Relaxed structures: Ca2Sn2SeS3

In Ca2Sn2SeS3, every Ca atom was replaced by Sr, Cd or Pb. Each began in the structure of Ca2Sn2SeS3, and the atoms and the lattice relaxed within its symmetry.

Sr2Sn2SeS3 (I4/mmm), unstable to distortion according to a learned potential, relaxed in PBEsol (VASP):
{"group": "I4/mmm", "cell": {"a": 5.917, "c": 11.867}, "sites": [["S", "2b", 0, 0, 0.5], ["S", "4d", 0, 0.5, 0.25], ["Se", "2a", 0, 0, 0], ["Sn", "4c", 0, 0.5, 0], ["Sr", "4e", 0, 0, 0.256]]}

Cd2Sn2SeS3 (I4/mmm), relaxed in PBEsol (VASP):
{"group": "I4/mmm", "cell": {"a": 5.657, "c": 11.144}, "sites": [["Cd", "4e", 0, 0, 0.256], ["S", "2b", 0, 0, 0.5], ["S", "4d", 0, 0.5, 0.25], ["Se", "2a", 0, 0, 0], ["Sn", "4c", 0, 0.5, 0]]}

Pb2Sn2SeS3 (I4/mmm), unstable to distortion according to a learned potential, relaxed in r2SCAN (VASP):
{"group": "I4/mmm", "cell": {"a": 5.95, "c": 11.913}, "sites": [["Pb", "4e", 0, 0, 0.2557], ["S", "2b", 0, 0, 0.5], ["S", "4d", 0, 0.5, 0.25], ["Se", "2a", 0, 0, 0], ["Sn", "4c", 0, 0.5, 0]]}

Pb2Sn2SeS3 (I4/mmm), held on the lattice of Ca2Sn2SeS3, relaxed in r2SCAN (VASP):
{"group": "I4/mmm", "cell": {"a": 5.826, "c": 11.642}, "sites": [["Pb", "4e", 0, 0, 0.2555], ["S", "2b", 0, 0, 0.5], ["S", "4d", 0, 0.5, 0.25], ["Se", "2a", 0, 0, 0], ["Sn", "4c", 0, 0.5, 0]]}

Pb2Sn2SeS3 (I4/mmm), held on the lattice of Ca2Sn2SeS3, relaxed in PBEsol (VASP):
{"group": "I4/mmm", "cell": {"a": 5.763, "c": 11.512}, "sites": [["Pb", "4e", 0, 0, 0.2555], ["S", "2b", 0, 0, 0.5], ["S", "4d", 0, 0.5, 0.25], ["Se", "2a", 0, 0, 0], ["Sn", "4c", 0, 0.5, 0]]}
